Tetragonal Tb4Ni3Bi8 from first principles

The starting structure is Materials Project mp-1217660.

Method
VASP relaxed the atoms and the lattice in PBE, with PBE PAW potentials (Ni_pv, Tb_3, Bi), a 520 eV cutoff, Gaussian smearing of 0.1 eV and 6×6×2 k-points along the computed cell's own vectors. The spins are collinear and spin–orbit coupling is left out, so no moment has an orbital part. An atom's moment is the part within a sphere round it, so the atoms' moments needn't add up to the cell's.

Computing times, on virtual CPUs of a shared Intel Xeon server
Method | k-points | Work | Runs | Total CPU time
PBE (VASP) | 6×6×2 | 1 cell of 15 atoms, relaxed | 5 | 3.5 h
A total includes any relaxation, mostly from another method's geometry, and further runs for band edges, spin states, other properties or references, whose cells and meshes can differ.

The 4f electrons of Tb are frozen in the core, as in Tb³⁺, so no computed moment includes theirs. By Hund's rules the free ion has 9 μB, from spin and orbit together, and a crystal's field can lower that. The PBE formation energy is against the pure elements, each relaxed by the same method, and has no fitted corrections. In a test on known compounds, such values lay typically 0.05 eV per atom from measured enthalpies, and over 0.18 in one case of ten. It doesn't show whether the crystal is stable against other compounds.

Structure
The crystal is tetragonal, P-4m2 (No. 115), with a = 4.532 Å, c = 18.880 Å. These and the sites are of the conventional cell, and the computed one has 15 atoms.

Element | Site | Position | Spin moment in PBE, without the 4f electrons of Tb (μB)
Ni | 1c | 1/2, 1/2, 1/2 | 0.00
Ni | 1a | 0, 0, 0 | 0.00
Ni | 1d | 0, 0, 1/2 | 0.00
Tb | 2g | 1/2, 0, 0.3881 | 0.00
Tb | 2g | 0, 1/2, 0.1104 | 0.00
Bi | 2g | 1/2, 0, 0.0701 | 0.00
Bi | 2g | 0, 1/2, 0.4248 | 0.00
Bi | 2f | 1/2, 1/2, 0.2488 | 0.00
Bi | 2e | 0, 0, 0.2488 | 0.00

Results
Net spin moment of the 15-atom cell, without the 4f electrons of Tb: PBE gives 0.00 μB
Formation energy: PBE gives −0.489 eV/atom
Volume: PBE gives 25.85 Å³ per atom

In PBE the state given has no atom with a moment of 0.1 μB or more, and no gap or one of under 0.1 eV. Its spins started with sizes of 1.5 μB on Ni. The crystal was first relaxed from a start with parallel spins, and two other patterns of signs were then tried at that geometry. Both ended with much the same moments as the first. An order that wasn't tried may lie lower. The relaxation kept the symmetry of the atoms and their starting spins. Any distortions of under 0.02 Å were then averaged out.